Relaxed structures: Si2GeSn

Films of Si2GeSn with (100) faces were cut to different thicknesses. Hydrogen caps every broken bond. Indices refer to the conventional cell of the ordered crystal (Pmma). The in-plane lattice was held at the bulk's, and all atoms relaxed.

The (100) surface of Si2GeSn (Pmma), 4.0 Å film, hydrogen-capped, relaxed in LDA (GPAW):
16
Lattice="4.0494 0 0 0 11.4988 0 0 0 17.5949" pbc="T T F"
H 0 5.714 6.283
H 2.025 2.381 6.583
H 2.025 8.648 6.643
H 0 0.279 6.658
Ge 2.025 3.291 7.847
Sn 0 4.843 7.762
Si 2.025 9.582 7.825
Si 0 10.837 7.837
Ge 2.025 8.208 9.748
Si 0 0.662 9.758
Si 2.025 1.917 9.77
Sn 0 6.656 9.832
H 0 11.22 10.937
H 2.025 2.85 10.952
H 2.025 9.118 11.012
H 0 5.785 11.312

The (100) surface of Si2GeSn (Pmma), 6.0 Å film, hydrogen-capped, relaxed in LDA (GPAW):
20
Lattice="4.0494 0 0 0 11.4988 0 0 0 19.5954" pbc="T T F"
H 0 5.695 6.152
H 2.025 2.358 6.624
H 0 0.304 6.7
H 2.025 8.701 6.667
Sn 0 4.887 7.668
Ge 2.025 3.336 7.839
Si 2.025 9.613 7.867
Si 0 10.872 7.888
Si 0 0.721 9.798
Si 2.025 2.002 9.798
Sn 0 6.648 9.798
Ge 2.025 8.231 9.798
Si 2.025 9.613 11.729
Si 0 10.872 11.707
Ge 2.025 3.336 11.756
Sn 0 4.887 11.927
H 0 0.304 12.895
H 2.025 8.701 12.929
H 2.025 2.358 12.971
H 0 5.695 13.443

The (100) surface of Si2GeSn (Pmma), 8.0 Å film, hydrogen-capped, relaxed in LDA (GPAW):
24
Lattice="4.0494 0 0 0 11.4988 0 0 0 21.5959" pbc="T T F"
H 0 5.523 6.041
H 2.025 2.209 6.684
H 2.025 8.752 6.663
H 0 0.329 6.753
Sn 0 4.785 7.592
Ge 2.025 3.246 7.851
Si 2.025 9.628 7.89
Si 0 10.886 7.932
Sn 0 6.581 9.689
Ge 2.025 8.166 9.766
Si 0 0.704 9.863
Si 2.025 1.987 9.864
Si 2.025 9.512 11.731
Si 0 10.794 11.733
Ge 2.025 3.333 11.83
Sn 0 4.918 11.907
Si 0 0.613 13.664
Si 2.025 1.87 13.706
Ge 2.025 8.253 13.745
Sn 0 6.714 14.004
H 0 11.17 14.843
H 2.025 2.746 14.933
H 2.025 9.29 14.912
H 0 5.976 15.555
